Relaxed structures: Cs2IrClBr5

In Cs2IrClBr5, one Ir atom in 4 was replaced by Fe or Sb. All runs used one cell of 36 atoms, in which the atoms and the lattice relaxed.

Cs2IrClBr5 (I4mm), spin-polarized, relaxed in r2SCAN+rVV10:
{"group": "I4mm", "cell": {"a": 7.34, "c": 10.64}, "sites": [["Br", "2a", 0, 0, 0.0167], ["Br", "8c", 0.2391, 0.2391, 0.2504], ["Cl", "2a", 0, 0, 0.4713], ["Cs", "4b", 0, 0.5, 0.0002], ["Ir", "2a", 0, 0, 0.25]]}

Fe substituting for Ir in Cs2IrClBr5 (I4mm), 1 in 4, spin-polarized, relaxed in r2SCAN:
{"group": "I4mm", "cell": {"a": 10.718, "c": 21.352}, "sites": [["Br", "2a", 0, 0, 0.4888], ["Br", "2a", 0, 0, 0.9965], ["Br", "4b", 0, 0.5, 0.2404], ["Br", "8d", 0, 0.2323, 0.373], ["Br", "8d", 0, 0.2373, 0.8769], ["Br", "8d", 0, 0.2663, 0.6239], ["Br", "8d", 0, 0.269, 0.1253], ["Cl", "2a", 0, 0, 0.2642], ["Cl", "2a", 0, 0, 0.7645], ["Cl", "4b", 0, 0.5, 0.0153], ["Cs", "8c", 0.2417, 0.2417, 0.7518], ["Cs", "8c", 0.2475, 0.2475, 0.9983], ["Fe", "2a", 0, 0, 0.8749], ["Ir", "2a", 0, 0, 0.3734], ["Ir", "4b", 0, 0.5, 0.1245]]}

Fe substituting for Ir in Cs2IrClBr5 (I4mm), 1 in 4, spin-polarized, relaxed in PBEsol (doubtful):
{"group": "I4mm", "cell": {"a": 10.397, "c": 21.211}, "sites": [["Br", "2a", 0, 0, 0.4914], ["Br", "2a", 0, 0, 0.9865], ["Br", "4b", 0, 0.5, 0.2416], ["Br", "8d", 0, 0.2309, 0.8743], ["Br", "8d", 0, 0.2379, 0.375], ["Br", "8d", 0, 0.2623, 0.1246], ["Br", "8d", 0, 0.2624, 0.6252], ["Cl", "2a", 0, 0, 0.2653], ["Cl", "2a", 0, 0, 0.7683], ["Cl", "4b", 0, 0.5, 0.0151], ["Cs", "8c", 0.2487, 0.2487, 0.2498], ["Cs", "8c", 0.2497, 0.2497, 0.5], ["Fe", "2a", 0, 0, 0.8734], ["Ir", "2a", 0, 0, 0.3753], ["Ir", "4b", 0, 0.5, 0.1252]]}

Fe substituting for Ir in Cs2IrClBr5 (I4mm), 1 in 4, spin-polarized, relaxed in r2SCAN+rVV10:
{"group": "I4mm", "cell": {"a": 10.389, "c": 21.31}, "sites": [["Br", "2a", 0, 0, 0.4898], ["Br", "2a", 0, 0, 0.9959], ["Br", "4b", 0, 0.5, 0.2412], ["Br", "8d", 0, 0.2379, 0.373], ["Br", "8d", 0, 0.245, 0.8765], ["Br", "8d", 0, 0.2601, 0.6247], ["Br", "8d", 0, 0.2623, 0.1254], ["Cl", "2a", 0, 0, 0.2617], ["Cl", "2a", 0, 0, 0.7636], ["Cl", "4b", 0, 0.5, 0.0153], ["Cs", "8c", 0.2447, 0.2447, 0.7511], ["Cs", "8c", 0.2488, 0.2488, 0.999], ["Fe", "2a", 0, 0, 0.874], ["Ir", "2a", 0, 0, 0.3728], ["Ir", "4b", 0, 0.5, 0.1252]]}

Sb substituting for Ir in Cs2IrClBr5 (I4mm), 1 in 4, spin-polarized, relaxed in r2SCAN:
{"group": "I4mm", "cell": {"a": 10.661, "c": 21.776}, "sites": [["Br", "2a", 0, 0, 0.4897], ["Br", "2a", 0, 0, 0.9941], ["Br", "4b", 0, 0.5, 0.2398], ["Br", "8d", 0, 0.2344, 0.3754], ["Br", "8d", 0, 0.243, 0.8739], ["Br", "8d", 0, 0.2662, 0.1237], ["Br", "8d", 0, 0.2664, 0.6257], ["Cl", "2a", 0, 0, 0.2675], ["Cl", "2a", 0, 0, 0.7625], ["Cl", "4b", 0, 0.5, 0.0161], ["Cs", "8c", 0.2406, 0.2406, 0.2471], ["Cs", "8c", 0.2436, 0.2436, 0.503], ["Ir", "2a", 0, 0, 0.3757], ["Ir", "4b", 0, 0.5, 0.1249], ["Sb", "2a", 0, 0, 0.8742]]}

Sb substituting for Ir in Cs2IrClBr5 (I4mm), 1 in 4, spin-polarized, relaxed in PBEsol:
{"group": "I4mm", "cell": {"a": 10.493, "c": 21.32}, "sites": [["Br", "2a", 0, 0, 0.4913], ["Br", "2a", 0, 0, 0.998], ["Br", "4b", 0, 0.5, 0.2408], ["Br", "8d", 0, 0.2359, 0.3753], ["Br", "8d", 0, 0.2495, 0.8738], ["Br", "8d", 0, 0.2641, 0.1241], ["Br", "8d", 0, 0.2643, 0.6254], ["Cl", "2a", 0, 0, 0.2659], ["Cl", "2a", 0, 0, 0.759], ["Cl", "4b", 0, 0.5, 0.0153], ["Cs", "8c", 0.2428, 0.2428, 0.2475], ["Cs", "8c", 0.2453, 0.2453, 0.5024], ["Ir", "2a", 0, 0, 0.3756], ["Ir", "4b", 0, 0.5, 0.1249], ["Sb", "2a", 0, 0, 0.8743]]}

Sb substituting for Ir in Cs2IrClBr5 (I4mm), 1 in 4, spin-polarized, relaxed in r2SCAN+rVV10:
{"group": "I4mm", "cell": {"a": 10.455, "c": 21.297}, "sites": [["Br", "2a", 0, 0, 0.492], ["Br", "2a", 0, 0, 0.9968], ["Br", "4b", 0, 0.5, 0.2419], ["Br", "8d", 0, 0.2386, 0.3753], ["Br", "8d", 0, 0.2477, 0.8741], ["Br", "8d", 0, 0.2619, 0.1238], ["Br", "8d", 0, 0.2621, 0.6257], ["Cl", "2a", 0, 0, 0.265], ["Cl", "2a", 0, 0, 0.76], ["Cl", "4b", 0, 0.5, 0.0138], ["Cs", "8c", 0.2421, 0.2421, 0.2475], ["Cs", "8c", 0.2449, 0.2449, 0.5023], ["Ir", "2a", 0, 0, 0.3756], ["Ir", "4b", 0, 0.5, 0.1248], ["Sb", "2a", 0, 0, 0.8744]]}
